Relaxed structures: W2ReS6

In a sheet of W2ReS6, every W atom was replaced by Nb or Mo. Each began in the structure of W2ReS6, and the atoms and the in-plane lattice relaxed within its symmetry.

A sheet of W2ReS6, relaxed in PBEsol (VASP):
9
Lattice="3.1375 0 0 -1.5688 8.0659 0 0 0 16.1847" pbc="T T F"
S 0 1.81 6.522
S 1.569 4.467 6.488
S 0 7.163 6.518
W 1.569 0.909 8.093
Re 0 3.61 8.093
W 1.569 6.25 8.093
S 0 1.81 9.664
S 1.569 4.467 9.698
S 0 7.163 9.668

A sheet of Nb2ReS6, relaxed in PBEsol (VASP):
9
Lattice="3.236 0 0 -1.618 8.3747 0 0 0 16.2451" pbc="T T F"
S 0 1.916 6.56
S 1.618 4.591 6.604
S 0 7.453 6.553
Nb 1.618 0.977 8.122
Re 0 3.696 8.122
Nb 1.618 6.5 8.122
S 1.618 4.591 9.641
S 0 1.916 9.685
S 0 7.453 9.692

A sheet of Mo2ReS6, relaxed in PBEsol (VASP):
9
Lattice="3.1285 0 0 -1.5642 8.258 0 0 0 16.2183" pbc="T T F"
S 0 1.82 6.533
S 0 7.366 6.535
S 1.564 4.591 6.621
Mo 1.564 0.904 8.109
Re 0 3.565 8.109
Mo 1.564 6.523 8.109
S 1.564 4.591 9.598
S 0 1.82 9.685
S 0 7.366 9.684
